Relaxed structures from a DFT study of Nb on Ta's site in Ta3N5 (Cmcm)

They can include metastable forms and reference structures, such as a clean host or a free molecule. Learned potentials proposed many of the starting structures, and made any amorphous part.

A periodic cell (N50NbTa29, charge +1, atomic moments summing to 0.8 μB), relaxed in r2SCAN:
80
Lattice="0 -10.2616 0 0 0 10.2984 -9.6807 -5.1308 0" pbc="T T T"
Ta -7.742 -11.683 0.644
Ta -3.887 -11.643 0.631
Ta -9.676 -6.539 0.633
Ta -5.786 -6.509 0.63
N -7.74 -7.115 0.739
Ta -1.931 -6.547 0.661
N -1.941 -1.986 0.741
N -9.678 -12.307 0.803
N -5.818 -12.252 0.767
N -3.861 -7.117 0.763
N -7.733 -9.816 1.23
N -3.869 -9.798 1.237
N -0.007 -9.83 1.234
N -5.814 -4.666 1.234
N -1.949 -4.683 1.236
Ta -7.678 -8.283 2.529
N -5.79 -7.587 2.546
Ta -2.013 -3.151 2.538
N 0 -2.495 2.48
N -7.751 -12.714 2.592
Ta -3.868 -8.269 2.58
Ta -0.012 -8.324 2.621
N -1.93 -7.58 2.589
Ta -5.833 -3.141 2.582
N -3.892 -2.454 2.553
N -7.713 -9.772 3.929
N -3.86 -9.775 3.939
N -5.816 -4.647 3.942
N -1.952 -4.641 3.937
N -0.008 -9.86 4.039
N -7.715 -7.147 4.326
N -1.962 -2.012 4.327
N -5.783 -12.213 4.368
N -3.892 -7.091 4.371
N 0.001 -7.067 4.378
Ta -9.671 -6.745 4.354
Ta -7.688 -11.607 4.526
Ta -3.857 -11.628 4.538
Ta -5.806 -6.497 4.543
Ta -1.979 -6.477 4.54
N -0.032 -0.048 5.515
Ta -7.722 -8.868 5.773
Ta -3.871 -8.881 5.774
Ta -5.806 -3.753 5.784
Ta -1.959 -3.739 5.781
Nb -9.678 -13.607 5.882
N -7.679 -13.338 5.917
N -5.812 -8.288 5.922
N -1.996 -8.198 5.94
N -9.677 -8.116 5.921
N -3.862 -3.154 5.912
N -7.771 -10.71 6.384
N -3.846 -10.744 6.379
N -5.818 -5.616 6.378
N -1.917 -5.576 6.393
Ta -3.865 -12.266 7.735
Ta -7.678 -12.247 7.748
Ta -5.799 -7.146 7.739
N -5.779 -12.965 7.758
N -9.677 -12.88 7.796
N -7.732 -7.855 7.752
N -3.894 -7.831 7.76
Ta -1.985 -7.12 7.765
N -1.945 -2.712 7.755
Ta -9.675 -7.282 7.91
N -9.667 -5.627 8.963
N -7.691 -10.76 9.094
N -3.873 -10.756 9.085
N -5.811 -5.627 9.081
N -1.984 -5.63 9.103
N -9.68 -8.357 9.534
N -7.75 -13.434 9.555
N -5.793 -8.31 9.558
N -1.93 -8.309 9.557
N -3.887 -3.181 9.566
Ta -7.676 -8.925 9.697
Ta -3.864 -8.906 9.691
Ta -0.006 -8.89 9.686
Ta -5.826 -3.778 9.682
Ta -2.013 -3.795 9.701

A periodic cell (N100NbTa59), relaxed in r2SCAN:
160
Lattice="5.8084 -5.1308 10.2984 5.8084 -5.1308 -10.2984 13.553 5.1308 0" pbc="T T T"
Ta 15.492 -1.368 -9.681
N 13.555 -1.969 -9.538
N 5.809 -4.648 -9.074
Ta 9.682 -3.111 -7.725
Ta 13.554 -3.111 -7.724
N 11.623 -2.428 -7.725
N 15.496 -2.428 -7.724
N 5.811 -4.651 -6.381
N 9.682 -4.646 -6.373
N 13.555 -4.646 -6.374
N 15.493 0.485 -6.373
N 9.681 -1.97 -5.91
N 13.554 -1.969 -5.91
N 17.427 -1.969 -5.91
N 21.299 -1.97 -5.91
Ta 9.683 -6.497 -5.767
Ta 7.743 -1.366 -5.767
Ta 11.617 -1.367 -5.767
Ta 15.49 -1.366 -5.766
Ta 19.363 -1.369 -5.769
Nb 5.808 -3.779 -4.537
Ta 9.677 -3.76 -4.531
Ta 13.552 -3.763 -4.532
Ta 17.424 -3.763 -4.532
Ta 15.49 1.371 -4.53
N 3.878 -3.152 -4.387
N 7.737 -3.154 -4.389
N 11.614 -3.162 -4.388
N 15.489 -3.159 -4.387
N 19.361 -3.16 -4.385
N 13.554 1.969 -4.389
N 9.677 -5.612 -3.923
N 13.551 -5.613 -3.923
N 7.74 -0.481 -3.923
N 11.615 -0.483 -3.924
N 15.49 -0.481 -3.923
N 19.359 -0.482 -3.928
N 11.611 -7.831 -2.574
Ta 9.681 -7.148 -2.573
Ta 13.553 -7.148 -2.574
N 5.803 -2.689 -2.558
N 9.673 -2.704 -2.575
N 13.546 -2.7 -2.574
N 17.419 -2.7 -2.574
N 21.291 -2.7 -2.574
Ta 3.877 -2.016 -2.573
Ta 7.738 -2.016 -2.574
Ta 11.613 -2.018 -2.574
Ta 15.486 -2.017 -2.574
Ta 19.36 -2.022 -2.568
N 11.612 2.43 -2.575
N 15.485 2.428 -2.574
Ta 13.555 3.112 -2.574
N 9.681 -5.614 -1.226
N 13.554 -5.613 -1.226
N 17.426 -5.613 -1.226
N 21.3 -5.613 -1.226
N 3.873 -0.48 -1.223
N 7.746 -0.481 -1.224
N 11.618 -0.483 -1.226
N 15.49 -0.483 -1.225
N 19.362 -0.483 -1.228
N 9.682 -8.291 -0.761
N 13.553 -8.29 -0.76
N 3.872 -3.161 -0.758
N 7.745 -3.16 -0.757
N 11.616 -3.16 -0.761
N 15.488 -3.16 -0.761
N 19.361 -3.161 -0.764
N 9.681 1.971 -0.761
N 13.553 1.97 -0.761
Ta 11.617 -8.894 -0.618
Ta 5.808 -3.759 -0.618
Ta 9.678 -3.762 -0.618
Ta 13.55 -3.762 -0.618
Ta 17.421 -3.763 -0.618
Ta 21.299 -3.763 -0.618
Ta 7.743 1.368 -0.618
Ta 11.616 1.368 -0.619
Ta 15.488 1.369 -0.618
Ta 9.683 -6.498 0.619
Ta 13.557 -6.498 0.619
Ta 17.428 -6.498 0.618
Ta 3.875 -1.367 0.618
Ta 7.747 -1.367 0.618
Ta 11.619 -1.367 0.618
Ta 15.491 -1.367 0.618
Ta 19.364 -1.367 0.619
Ta 13.556 3.764 0.617
N 11.618 -7.099 0.759
N 15.492 -7.099 0.76
N 5.809 -1.969 0.762
N 9.682 -1.969 0.761
N 13.554 -1.969 0.76
N 17.427 -1.97 0.76
N 21.298 -1.97 0.759
N 11.618 3.161 0.76
N 15.49 3.161 0.761
N 5.808 -4.648 1.225
N 9.68 -4.647 1.226
N 13.553 -4.646 1.225
N 17.425 -4.647 1.225
N 21.297 -4.647 1.225
N 3.873 0.484 1.226
N 7.745 0.484 1.226
N 11.617 0.484 1.225
N 15.489 0.483 1.226
Ta 11.618 -8.237 2.572
N 9.686 -7.562 2.571
N 13.562 -7.558 2.572
Ta 5.81 -3.112 2.574
Ta 9.682 -3.112 2.575
Ta 13.555 -3.112 2.575
Ta 17.427 -3.111 2.574
Ta 21.3 -3.111 2.574
N 3.879 -2.429 2.575
N 7.751 -2.428 2.575
N 11.624 -2.428 2.574
N 15.496 -2.428 2.574
N 19.369 -2.429 2.573
Ta 11.618 2.018 2.574
Ta 15.491 2.018 2.574
N 13.559 2.701 2.574
N 5.811 -4.647 3.924
N 9.682 -4.644 3.924
N 13.556 -4.645 3.923
N 17.428 -4.647 3.923
N 11.62 0.484 3.924
N 15.492 0.484 3.924
N 11.618 -7.092 4.372
N 5.81 -1.969 4.388
N 9.682 -1.968 4.388
N 13.555 -1.968 4.388
N 17.428 -1.97 4.389
N 21.301 -1.97 4.388
Ta 9.687 -6.496 4.534
Ta 7.746 -1.367 4.532
Ta 11.619 -1.367 4.532
Ta 15.492 -1.367 4.532
Ta 19.365 -1.367 4.532
Ta 5.808 -3.763 5.767
Ta 9.68 -3.763 5.766
Ta 13.552 -3.764 5.766
Ta 17.424 -3.763 5.767
Ta 15.488 1.367 5.767
N 3.871 -3.159 5.911
N 7.744 -3.159 5.911
N 11.617 -3.158 5.91
N 15.489 -3.16 5.91
N 9.682 -5.612 6.376
N 11.615 -0.482 6.375
N 15.488 -0.483 6.375
N 19.361 -0.483 6.375
N 9.675 -2.7 7.725
N 13.548 -2.7 7.725
Ta 11.617 -2.018 7.724
Ta 15.489 -2.019 7.724
N 19.363 -0.483 9.072
N 11.617 -3.159 9.538
Ta 9.68 -3.762 9.68

A periodic cell (N50NbTa29), relaxed in HSE06:
80
Lattice="0 -10.2616 0 0 0 10.2984 -9.6807 -5.1308 0" pbc="T T T"
Ta -7.74 -11.634 0.616
Ta -3.869 -11.635 0.617
Ta -9.679 -6.503 0.617
Ta -5.806 -6.503 0.617
Ta -1.934 -6.505 0.616
N -5.808 -12.241 0.763
N -7.746 -7.112 0.761
N -3.875 -7.111 0.763
N -0.001 -7.108 0.764
N -1.937 -1.98 0.763
N -7.747 -9.781 1.217
N -3.877 -9.782 1.217
N -0.003 -9.782 1.215
N -5.812 -4.651 1.217
N -1.941 -4.652 1.216
N -7.747 -12.698 2.571
Ta -7.756 -8.252 2.573
Ta -3.884 -8.252 2.572
Ta -0.014 -8.247 2.572
N -5.812 -7.567 2.573
N -1.941 -7.571 2.569
Ta -5.819 -3.122 2.571
Ta -1.948 -3.122 2.572
N -3.875 -2.438 2.572
N -0.003 -2.438 2.571
N -9.678 -14.914 3.926
N -7.741 -9.78 3.932
N -3.868 -9.781 3.933
N -5.806 -4.65 3.932
N -1.934 -4.651 3.932
N -5.811 -12.241 4.381
N -7.747 -7.108 4.381
N -3.873 -7.111 4.382
N -0.003 -7.103 4.365
N -1.938 -1.979 4.382
Ta -7.746 -11.636 4.531
Ta -3.873 -11.633 4.533
Ta -5.807 -6.502 4.533
Ta -1.932 -6.504 4.534
Ta 0 -1.372 4.531
Nb -9.677 -14.036 5.759
Ta -7.743 -8.891 5.762
Ta -3.867 -8.889 5.764
Ta -5.808 -3.759 5.765
Ta -1.934 -3.759 5.763
N -7.75 -13.408 5.913
N -9.676 -8.282 5.917
N -5.803 -8.284 5.915
N -1.924 -8.278 5.914
N -3.87 -3.154 5.915
N -7.747 -10.741 6.365
N -3.872 -10.742 6.365
N -5.811 -5.611 6.366
N -1.932 -5.61 6.364
N -0.001 -0.477 6.362
N -5.806 -12.96 7.723
N -9.673 -12.945 7.736
Ta -7.738 -12.271 7.723
Ta -3.862 -12.274 7.724
N -7.738 -7.824 7.724
N -3.865 -7.827 7.723
Ta -9.667 -7.148 7.731
Ta -5.793 -7.143 7.724
Ta -1.916 -7.143 7.721
N -1.933 -2.693 7.723
N -7.739 -10.743 9.079
N -3.869 -10.744 9.079
N -9.675 -5.613 9.076
N -5.804 -5.613 9.08
N -1.932 -5.613 9.079
N -7.741 -13.414 9.536
N -9.679 -8.286 9.53
N -5.805 -8.285 9.532
N -1.934 -8.284 9.533
N -3.87 -3.153 9.533
Ta -7.744 -8.891 9.68
Ta -3.873 -8.892 9.679
Ta -0.002 -8.89 9.679
Ta -5.811 -3.76 9.678
Ta -1.94 -3.761 9.679

A periodic cell (N50NbTa29, charge -1, net moment 1 μB), relaxed in HSE06:
80
Lattice="0 -10.2616 0 0 0 10.2984 -9.6807 -5.1308 0" pbc="T T T"
Ta -7.737 -11.644 0.615
Ta -3.864 -11.641 0.615
Ta -9.676 -6.506 0.61
Ta -5.806 -6.508 0.617
Ta -1.934 -6.512 0.618
N -9.678 -12.244 0.763
N -5.801 -12.243 0.767
N -7.749 -7.116 0.758
N -3.877 -7.114 0.758
N -1.934 -1.985 0.764
N -9.678 -14.918 1.215
N -7.745 -9.787 1.216
N -3.878 -9.786 1.217
N -5.807 -4.657 1.218
N -1.937 -4.658 1.215
N -7.738 -12.706 2.565
Ta -7.756 -8.258 2.578
Ta -3.888 -8.257 2.577
Ta -0.013 -8.255 2.572
N -5.815 -7.572 2.564
N -1.941 -7.577 2.561
Ta -5.815 -3.121 2.58
Ta -1.943 -3.124 2.58
N -3.869 -2.441 2.569
N -0.003 -2.444 2.569
N -7.74 -9.789 3.93
N -3.877 -9.784 3.93
N -0.007 -9.791 3.924
N -5.812 -4.657 3.932
N -1.949 -4.661 3.93
N -9.676 -12.226 4.347
N -5.8 -12.242 4.372
N -7.744 -7.116 4.382
N -3.875 -7.113 4.374
N -1.938 -1.988 4.381
Ta -7.75 -11.653 4.537
Ta -3.864 -11.636 4.534
Ta -9.668 -6.5 4.533
Ta -5.802 -6.507 4.535
Ta -1.929 -6.522 4.538
Ta -7.741 -8.894 5.757
Ta -3.86 -8.877 5.768
Nb -0.005 -8.894 5.764
Ta -5.823 -3.757 5.773
Ta -1.944 -3.77 5.761
N -7.731 -13.401 5.909
N -9.68 -8.299 5.918
N -5.81 -8.292 5.924
N -1.942 -8.273 5.918
N -3.866 -3.156 5.908
N -7.737 -10.747 6.367
N -3.862 -10.742 6.364
N -9.667 -5.615 6.357
N -5.803 -5.615 6.368
N -1.928 -5.62 6.369
N -5.796 -12.964 7.734
Ta -7.74 -12.285 7.712
Ta -3.864 -12.277 7.716
N -7.744 -7.834 7.726
N -3.876 -7.835 7.736
Ta -9.671 -7.155 7.709
Ta -5.796 -7.154 7.721
Ta -1.911 -7.158 7.718
N -1.934 -2.702 7.722
N -9.672 -12.946 7.762
N -7.734 -10.749 9.079
N -3.864 -10.747 9.078
N -9.677 -5.616 9.075
N -5.804 -5.617 9.079
N -1.94 -5.62 9.079
N -7.732 -13.42 9.548
N -5.812 -8.288 9.534
N -1.936 -8.291 9.546
N -3.864 -3.155 9.538
N 0 -3.158 9.525
Ta -7.747 -8.895 9.679
Ta -3.873 -8.891 9.679
Ta 0 -8.892 9.669
Ta -5.809 -3.765 9.68
Ta -1.938 -3.767 9.678

A periodic cell (N50NbTa29, charge +2), relaxed in HSE06:
80
Lattice="0 -10.2616 0 0 0 10.2984 -9.6807 -5.1308 0" pbc="T T T"
Ta -7.694 -11.61 0.591
Ta -3.862 -11.631 0.607
N -0.001 -7.031 0.631
Ta -5.814 -6.5 0.608
Ta -1.982 -6.479 0.595
Ta 0.001 -1.399 0.647
N -5.789 -12.241 0.745
N -3.894 -7.11 0.743
N -7.75 -7.105 0.779
N -1.934 -1.972 0.78
N -7.731 -9.774 1.208
N -3.874 -9.777 1.212
N -0.007 -9.768 1.238
N -5.817 -4.647 1.212
N -1.958 -4.642 1.205
Ta -0.009 -8.166 2.32
N -7.745 -12.632 2.526
Ta -3.881 -8.26 2.548
N -1.944 -7.498 2.522
Ta -5.825 -3.128 2.545
Ta -7.745 -8.268 2.553
N -5.8 -7.585 2.574
Ta -1.96 -3.138 2.555
N -3.889 -2.455 2.577
N -0.005 -2.438 2.583
N -7.783 -9.823 3.926
N -3.859 -9.785 3.931
N -5.821 -4.654 3.932
N -1.894 -4.693 3.924
N -9.669 -14.125 4.131
N -5.833 -12.244 4.386
N -0.003 -7.461 4.39
N -7.73 -7.108 4.369
N -3.851 -7.115 4.385
N -1.954 -1.984 4.372
Ta -7.706 -11.695 4.528
Ta -3.873 -11.642 4.51
Ta -1.975 -6.565 4.526
Ta -5.807 -6.511 4.519
Ta -9.678 -6.793 4.661
Ta -7.68 -8.954 5.748
Ta -2 -3.818 5.744
Ta -3.861 -8.921 5.774
N -9.673 -8.311 5.847
Ta -5.821 -3.788 5.768
N -5.798 -8.305 5.898
N -3.877 -3.179 5.9
N -7.73 -13.419 5.99
N -1.943 -8.292 5.986
Nb -0.004 -8.922 6.075
N -0.002 -0.549 6.286
N -7.747 -10.769 6.358
N -3.867 -10.764 6.356
N -5.814 -5.632 6.357
N -1.936 -5.638 6.354
N -5.766 -12.948 7.734
Ta -7.67 -12.265 7.745
Ta -3.84 -12.273 7.721
N -7.764 -7.844 7.701
N -3.897 -7.819 7.729
Ta -5.811 -7.143 7.722
Ta -1.981 -7.128 7.744
N -1.903 -2.715 7.698
N -9.675 -12.885 7.801
Ta -9.666 -7.138 7.799
N -7.679 -10.714 9.062
N -3.85 -10.745 9.073
N -9.672 -5.596 9.076
N -5.814 -5.616 9.072
N -1.993 -5.583 9.06
N -7.725 -13.419 9.529
N -5.817 -8.276 9.53
N -1.948 -8.289 9.527
N -3.856 -3.143 9.534
Ta -0.002 -8.853 9.634
N -9.677 -8.25 9.557
Ta -7.728 -8.88 9.67
Ta -3.882 -8.892 9.672
Ta -5.798 -3.762 9.668
Ta -1.952 -3.749 9.668

A periodic cell (N50NbTa29, charge -2), relaxed in HSE06:
80
Lattice="0 -10.2616 0 0 0 10.2984 -9.6807 -5.1308 0" pbc="T T T"
Ta -7.74 -11.643 0.623
Ta -3.864 -11.631 0.62
Ta -9.674 -6.491 0.618
Ta -5.806 -6.502 0.625
Ta -1.937 -6.513 0.631
N -9.675 -12.232 0.772
N -5.794 -12.232 0.782
N -7.757 -7.109 0.761
N -3.884 -7.106 0.762
N -1.932 -1.975 0.774
N -9.677 -14.905 1.223
N -7.748 -9.779 1.226
N -3.881 -9.774 1.225
N -5.802 -4.65 1.226
N -1.933 -4.653 1.225
N -7.732 -12.696 2.574
Ta -7.756 -8.247 2.588
Ta -3.893 -8.242 2.584
Ta -0.017 -8.239 2.579
N -5.825 -7.562 2.572
N -1.944 -7.569 2.569
Ta -5.81 -3.11 2.588
Ta -1.936 -3.114 2.591
N -3.861 -2.429 2.577
N -0.004 -2.432 2.576
N -7.748 -9.78 3.94
N -3.884 -9.77 3.937
N -0.013 -9.772 3.931
N -1.952 -4.655 3.94
N -5.816 -4.648 3.939
N -9.672 -12.217 4.356
N -5.79 -12.231 4.373
N -7.753 -7.105 4.398
N -3.881 -7.103 4.388
N -1.933 -1.976 4.39
Ta -7.75 -11.653 4.54
Ta -3.86 -11.625 4.543
Ta -9.663 -6.478 4.543
Ta -5.801 -6.498 4.538
Ta -1.932 -6.523 4.54
Ta -7.746 -8.886 5.767
Ta -3.86 -8.859 5.776
Nb -0.002 -8.868 5.786
Ta -1.95 -3.765 5.772
Ta -5.825 -3.747 5.788
N -7.728 -13.391 5.894
N -5.822 -8.282 5.933
N -1.947 -8.265 5.914
N -0.003 -3.156 5.928
N -3.861 -3.143 5.905
N -7.734 -10.744 6.375
N -3.858 -10.732 6.372
N -9.664 -5.598 6.367
N -5.801 -5.607 6.376
N -1.922 -5.617 6.376
N -5.79 -12.965 7.742
Ta -7.742 -12.285 7.719
Ta -3.869 -12.268 7.723
N -7.754 -7.827 7.733
N -3.884 -7.834 7.74
Ta -5.798 -7.155 7.727
Ta -1.911 -7.165 7.725
Ta -9.678 -7.146 7.722
N -1.934 -2.697 7.731
N -9.671 -12.948 7.764
N -7.735 -10.745 9.085
N -3.862 -10.736 9.084
N -9.676 -5.602 9.082
N -5.81 -5.61 9.086
N -1.949 -5.619 9.085
N -5.822 -8.282 9.536
N -0.004 -3.152 9.529
N -7.727 -13.408 9.572
N -1.94 -8.281 9.562
N -3.858 -3.145 9.555
Ta -7.745 -8.888 9.691
Ta -3.87 -8.872 9.683
Ta 0 -8.868 9.671
Ta -5.813 -3.754 9.683
Ta -1.943 -3.766 9.688

A periodic cell (N50NbTa29, charge +1, net moment 1 μB), relaxed in HSE06:
80
Lattice="0 -10.2616 0 0 0 10.2984 -9.6807 -5.1308 0" pbc="T T T"
Ta -7.741 -11.686 0.639
Ta -3.886 -11.645 0.628
Ta -9.678 -6.548 0.645
Ta -5.79 -6.514 0.629
N -7.743 -7.128 0.744
Ta -1.934 -6.553 0.655
N -1.942 -1.997 0.746
N -9.679 -12.311 0.798
N -5.817 -12.259 0.77
N -3.864 -7.127 0.768
N -7.732 -9.819 1.226
N -3.873 -9.8 1.231
N -0.006 -9.835 1.22
N -5.813 -4.671 1.226
N -1.954 -4.688 1.23
Ta -7.686 -8.289 2.534
N -5.798 -7.595 2.545
Ta -2.014 -3.157 2.54
N -3.893 -2.462 2.549
N -0.003 -2.494 2.484
N -7.754 -12.721 2.587
Ta -3.874 -8.275 2.582
Ta -0.017 -8.323 2.609
N -1.935 -7.587 2.585
Ta -5.835 -3.148 2.58
N -7.714 -9.775 3.938
N -3.865 -9.778 3.949
N -5.817 -4.649 3.948
N -1.957 -4.642 3.943
N -0.009 -9.851 4.039
N -7.717 -7.154 4.326
N -1.965 -2.019 4.327
N -5.785 -12.22 4.36
N -3.895 -7.096 4.364
N -0.002 -7.075 4.362
Ta -9.673 -6.743 4.351
Ta -7.692 -11.613 4.527
Ta -3.862 -11.634 4.54
Ta -5.805 -6.499 4.547
Ta -1.98 -6.479 4.542
N -0.029 -0.033 5.498
Ta -7.72 -8.865 5.771
Ta -3.868 -8.87 5.772
Ta -5.809 -3.748 5.781
Ta -1.96 -3.737 5.776
Nb -9.677 -13.592 5.877
N -7.674 -13.327 5.914
N -5.814 -8.279 5.928
N -2 -8.183 5.938
N -9.677 -8.095 5.934
N -3.86 -3.146 5.916
N -7.762 -10.707 6.375
N -3.845 -10.739 6.37
N -5.819 -5.613 6.373
N -1.92 -5.573 6.385
Ta -3.862 -12.26 7.732
Ta -7.685 -12.245 7.742
Ta -5.793 -7.141 7.741
N -5.778 -12.957 7.76
N -9.675 -12.884 7.796
N -7.729 -7.854 7.757
N -3.889 -7.824 7.766
Ta -1.972 -7.117 7.759
N -1.941 -2.712 7.759
Ta -9.671 -7.285 7.936
N -9.667 -5.633 8.982
N -7.686 -10.761 9.098
N -3.87 -10.755 9.089
N -5.808 -5.626 9.089
N -1.983 -5.629 9.108
N -9.676 -8.355 9.546
N -7.745 -13.427 9.552
N -5.79 -8.304 9.555
N -1.928 -8.301 9.553
N -3.883 -3.172 9.561
Ta -7.669 -8.928 9.702
Ta -3.86 -8.905 9.694
Ta -0.001 -8.885 9.683
Ta -5.823 -3.775 9.684
Ta -2.014 -3.795 9.706

A periodic cell (N50NbTa29), relaxed in DD-RSH-CAM:
80
Lattice="0 -10.2616 0 0 0 10.2984 -9.6807 -5.1308 0" pbc="T T T"
Ta -7.74 -11.635 0.618
Ta -3.869 -11.635 0.618
Ta -9.678 -6.504 0.618
Ta -5.805 -6.504 0.618
Ta -1.934 -6.505 0.618
N -5.809 -12.242 0.765
N -7.746 -7.113 0.763
N -3.875 -7.112 0.764
N -0.001 -7.109 0.765
N -1.937 -1.981 0.764
N -7.747 -9.782 1.217
N -3.877 -9.783 1.217
N -0.003 -9.783 1.215
N -5.812 -4.652 1.216
N -1.941 -4.653 1.216
N -7.747 -12.7 2.571
Ta -7.756 -8.255 2.573
Ta -3.885 -8.254 2.572
Ta -0.014 -8.25 2.572
N -5.812 -7.57 2.573
N -1.942 -7.573 2.569
Ta -5.819 -3.124 2.571
Ta -1.949 -3.125 2.572
N -3.876 -2.44 2.572
N -0.004 -2.44 2.571
N -9.678 -14.915 3.927
N -7.741 -9.781 3.933
N -3.868 -9.782 3.933
N -5.806 -4.651 3.933
N -1.934 -4.652 3.933
N -5.811 -12.242 4.38
N -7.747 -7.109 4.38
N -3.873 -7.112 4.38
N -0.003 -7.104 4.364
N -1.938 -1.98 4.38
Ta -7.746 -11.636 4.53
Ta -3.873 -11.634 4.532
Ta -5.807 -6.503 4.532
Ta -1.932 -6.505 4.533
Ta 0 -1.372 4.53
Nb -9.677 -14.036 5.76
Ta -7.743 -8.891 5.763
Ta -3.867 -8.889 5.765
Ta -5.809 -3.759 5.766
Ta -1.935 -3.759 5.764
N -7.749 -13.407 5.915
N -9.676 -8.281 5.919
N -5.802 -8.283 5.916
N -1.923 -8.277 5.915
N -3.87 -3.153 5.916
N -7.747 -10.74 6.364
N -3.872 -10.741 6.364
N -5.811 -5.611 6.365
N -1.932 -5.609 6.364
N -0.001 -0.477 6.361
N -5.805 -12.958 7.723
N -9.673 -12.943 7.736
Ta -7.737 -12.268 7.723
Ta -3.861 -12.271 7.725
N -7.738 -7.821 7.725
N -3.865 -7.824 7.723
Ta -9.666 -7.146 7.731
Ta -5.792 -7.141 7.724
Ta -1.916 -7.14 7.722
N -1.933 -2.691 7.723
N -7.739 -10.742 9.079
N -3.869 -10.743 9.079
N -9.675 -5.612 9.077
N -5.804 -5.612 9.08
N -1.932 -5.612 9.08
N -7.741 -13.413 9.535
N -9.678 -8.285 9.529
N -5.805 -8.284 9.531
N -1.934 -8.284 9.532
N -3.87 -3.152 9.531
Ta -7.744 -8.891 9.679
Ta -3.874 -8.891 9.678
Ta -0.002 -8.889 9.678
Ta -5.811 -3.76 9.677
Ta -1.94 -3.761 9.678

A periodic cell (N50NbTa29, charge -1, net moment 1 μB), relaxed in DD-RSH-CAM:
80
Lattice="0 -10.2616 0 0 0 10.2984 -9.6807 -5.1308 0" pbc="T T T"
Ta -7.736 -11.644 0.616
Ta -3.864 -11.641 0.615
Ta -9.675 -6.505 0.611
Ta -5.805 -6.509 0.618
Ta -1.934 -6.513 0.62
N -9.678 -12.245 0.765
N -5.801 -12.244 0.769
N -7.75 -7.117 0.759
N -3.877 -7.116 0.759
N -1.934 -1.985 0.765
N -9.678 -14.918 1.215
N -7.745 -9.788 1.216
N -3.877 -9.787 1.217
N -5.808 -4.658 1.217
N -1.937 -4.659 1.215
N -7.738 -12.708 2.566
Ta -7.756 -8.26 2.578
Ta -3.888 -8.259 2.576
Ta -0.013 -8.256 2.571
N -5.815 -7.575 2.565
N -1.941 -7.578 2.562
Ta -5.816 -3.124 2.58
Ta -1.943 -3.126 2.58
N -3.869 -2.443 2.569
N -0.003 -2.445 2.57
N -7.741 -9.789 3.931
N -3.876 -9.785 3.93
N -0.007 -9.79 3.926
N -5.813 -4.658 3.933
N -1.948 -4.662 3.931
N -9.676 -12.228 4.348
N -5.801 -12.244 4.371
N -7.745 -7.117 4.381
N -3.874 -7.115 4.375
N -1.937 -1.989 4.38
Ta -7.749 -11.653 4.536
Ta -3.864 -11.637 4.533
Ta -9.667 -6.501 4.531
Ta -5.801 -6.508 4.533
Ta -1.929 -6.522 4.537
Ta -7.742 -8.894 5.759
Ta -3.86 -8.879 5.768
Nb -0.005 -8.896 5.763
Ta -5.823 -3.758 5.774
Ta -1.944 -3.769 5.762
N -7.734 -13.402 5.909
N -5.81 -8.291 5.925
N -1.939 -8.275 5.919
N -3.866 -3.155 5.909
N 0.001 -3.165 5.92
N -7.739 -10.746 6.367
N -3.862 -10.742 6.364
N -9.667 -5.61 6.357
N -5.803 -5.615 6.367
N -1.927 -5.619 6.369
N -5.797 -12.963 7.732
Ta -7.739 -12.282 7.713
Ta -3.864 -12.275 7.717
N -7.745 -7.832 7.725
N -3.874 -7.833 7.734
Ta -9.671 -7.151 7.71
Ta -5.795 -7.152 7.721
Ta -1.911 -7.156 7.719
N -1.934 -2.7 7.722
N -9.672 -12.946 7.758
N -7.734 -10.748 9.08
N -3.864 -10.746 9.079
N -9.677 -5.614 9.075
N -5.804 -5.616 9.08
N -1.94 -5.619 9.08
N -7.733 -13.418 9.547
N -5.812 -8.287 9.532
N -1.936 -8.29 9.544
N -3.865 -3.154 9.537
N 0 -3.157 9.524
Ta -7.747 -8.894 9.678
Ta -3.873 -8.89 9.677
Ta 0 -8.89 9.668
Ta -5.81 -3.765 9.679
Ta -1.939 -3.767 9.677

A periodic cell (N50NbTa29, charge +2), relaxed in DD-RSH-CAM:
80
Lattice="0 -10.2616 0 0 0 10.2984 -9.6807 -5.1308 0" pbc="T T T"
Ta -7.694 -11.61 0.593
Ta -3.861 -11.631 0.608
N -0.001 -7.032 0.633
Ta -9.68 -6.53 0.649
Ta -5.814 -6.5 0.609
Ta -1.982 -6.48 0.597
N -5.789 -12.242 0.746
N -3.895 -7.111 0.744
N -7.75 -7.105 0.781
N -1.934 -1.973 0.782
N -7.731 -9.775 1.208
N -3.874 -9.778 1.211
N -0.007 -9.768 1.237
N -5.818 -4.648 1.21
N -1.957 -4.643 1.205
Ta -0.01 -8.168 2.321
N -7.745 -12.634 2.525
Ta -3.882 -8.263 2.548
N -1.944 -7.499 2.521
Ta -5.825 -3.132 2.544
Ta -7.745 -8.27 2.553
N -5.8 -7.587 2.574
Ta -1.96 -3.141 2.555
N -3.889 -2.457 2.577
N -0.005 -2.439 2.584
N -7.782 -9.824 3.926
N -3.859 -9.787 3.931
N -5.82 -4.655 3.932
N -1.895 -4.695 3.924
N -9.669 -14.121 4.133
N -5.833 -12.246 4.385
N -0.003 -7.457 4.39
N -7.73 -7.109 4.368
N -3.852 -7.118 4.384
N -1.954 -1.986 4.372
Ta -7.705 -11.696 4.527
Ta -3.872 -11.643 4.509
Ta -1.977 -6.566 4.525
Ta -5.807 -6.512 4.518
Ta -9.678 -6.794 4.663
Ta -7.679 -8.955 5.749
Ta -2.001 -3.818 5.745
Ta -3.861 -8.922 5.775
N -9.673 -8.31 5.849
Ta -5.821 -3.789 5.769
N -5.798 -8.304 5.9
N -3.878 -3.178 5.902
N -7.73 -13.419 5.992
N -1.943 -8.292 5.987
Nb -0.004 -8.92 6.072
N -0.002 -0.544 6.285
N -7.746 -10.769 6.357
N -3.867 -10.764 6.355
N -5.814 -5.631 6.357
N -1.938 -5.638 6.354
N -5.766 -12.946 7.734
Ta -7.67 -12.264 7.744
Ta -3.84 -12.27 7.721
N -7.764 -7.842 7.701
N -3.897 -7.816 7.729
Ta -5.811 -7.141 7.723
Ta -1.98 -7.127 7.743
N -1.902 -2.712 7.698
N -9.675 -12.885 7.798
Ta -9.666 -7.133 7.8
N -7.679 -10.714 9.063
N -3.85 -10.745 9.074
N -9.671 -5.594 9.077
N -5.814 -5.615 9.073
N -1.993 -5.583 9.06
N -7.725 -13.418 9.527
N -5.817 -8.276 9.529
N -1.948 -8.288 9.525
N -3.855 -3.142 9.533
Ta -0.002 -8.852 9.632
N -9.676 -8.248 9.556
Ta -7.729 -8.88 9.669
Ta -3.883 -8.892 9.671
Ta -5.799 -3.762 9.667
Ta -1.952 -3.749 9.666
